Relaxed structures: CaCd2As2

Films of CaCd2As2 with (11-20) faces were cut to different thicknesses. Each has the bulk's composition, and bare surfaces. The in-plane lattice was held at the bulk's, and all atoms relaxed.

The (11-20) surface of CaCd2As2 (P-3m1), 4.5 Å film, relaxed in PBE (VASP):
10
Lattice="7.7107 0 0 0 7.2277 0 0 0 15.2259" pbc="T T F"
As 1.386 1.779 6.338
As 6.324 5.449 6.338
Cd 6.543 2.686 6.714
Cd 1.168 4.541 6.714
Ca 3.855 0 6.975
Ca 0 0 8.251
Cd 2.688 2.686 8.512
Cd 5.023 4.541 8.512
As 5.242 1.779 8.888
As 2.469 5.449 8.888

The (11-20) surface of CaCd2As2 (P-3m1), 6.7 Å film, relaxed in PBE (VASP):
15
Lattice="7.7107 0 0 0 7.2277 0 0 0 17.4517" pbc="T T F"
As 1.381 1.823 6.296
As 6.33 5.404 6.296
Ca 3.855 0 6.704
Cd 6.554 2.708 6.665
Cd 1.157 4.52 6.665
Ca 0 0 8.726
As 5.09 1.686 8.726
Cd 2.416 2.458 8.726
Cd 5.295 4.77 8.726
As 2.621 5.542 8.726
Ca 3.855 0 10.748
Cd 6.554 2.708 10.787
Cd 1.157 4.52 10.787
As 1.381 1.823 11.156
As 6.33 5.404 11.156

The (11-20) surface of CaCd2As2 (P-3m1), 8.9 Å film, relaxed in PBE (VASP):
20
Lattice="7.7107 0 0 0 7.2277 0 0 0 19.6776" pbc="T T F"
As 1.385 1.815 6.334
As 6.325 5.413 6.334
Cd 6.549 2.705 6.676
Cd 1.161 4.523 6.676
Ca 3.855 0 6.776
Ca 0 0 8.528
As 5.127 1.689 8.745
Cd 2.537 2.592 8.674
Cd 5.173 4.636 8.674
As 2.584 5.538 8.745
As 1.271 1.689 10.933
As 6.439 5.538 10.933
Cd 6.393 2.592 11.004
Cd 1.318 4.636 11.004
Ca 3.855 0 11.15
Ca 0 0 12.901
Cd 2.694 2.705 13.002
Cd 5.016 4.523 13.002
As 5.241 1.815 13.344
As 2.47 5.413 13.344
